Crystal record: Cu6S5Se (P3m1)

Cu6S5Se was built from Zn6S5Se (P3m1; itself made from ZnS by substitution) by replacing Zn by Mg, then replacing Mg by Cu.

Structure relaxed by PBEsol in the program VASP. Relaxed separately: the machine-learned potential MACE-MPA-0.

Computing times, on virtual CPUs of a shared server
Method | k-points | One run
PBEsol (VASP) | 8×8×2 | 5.4 min on 1 CPU
MACE-MPA-0 | n/a | under 1 s on 1 CPU
One run is the wall time to compute the 12-atom cell from scratch, at fixed geometry with those k-points, plus any analysis of its bands, orbitals and charges, which differs between methods.

The density of states is a broadened average over interpolated bands, and can be 20% or more from the value at the Fermi level itself. The formation energy's elemental references include the S8 molecule.

data_Cu6S5Se
_symmetry_space_group_name_H-M 'P3m1'
_symmetry_Int_Tables_number 156
_cell_length_a 3.606
_cell_length_b 3.606
_cell_length_c 18.442
_cell_angle_alpha 90
_cell_angle_beta 90
_cell_angle_gamma 120
loop_
_atom_site_label
_atom_site_fract_x
_atom_site_fract_y
_atom_site_fract_z
S1 0.6667 0.3333 0.0465
S2 0.3333 0.6667 0.5368
S3 0.3333 0.6667 0.2091
S4 0 0 0.3722
S5 0 0 0.8823
Cu1 0.6667 0.3333 0.1667
Cu2 0.3333 0.6667 0.6554
Cu3 0.3333 0.6667 0.3296
Cu4 0.6667 0.3333 0.8411
Cu5 0 0 0.4936
Cu6 0 0 0.0038
Se1 0.6667 0.3333 0.7129

At 0 K, MACE-MPA-0 finds no imaginary vibration in a supercell of 48 atoms.

Method | Formation energy (eV/atom) | Volume per atom (Å³) | Bulk modulus (GPa) | Density of states within 0.4 eV of E_F (states/eV per atom)
PBEsol | −0.192 | 17.31 | n/a | 0.74
MACE-MPA-0 | −0.179 | 18.53 | 71 | n/a

It has no band gap in PBEsol, and the states at the Fermi level are mainly Cu d and S p.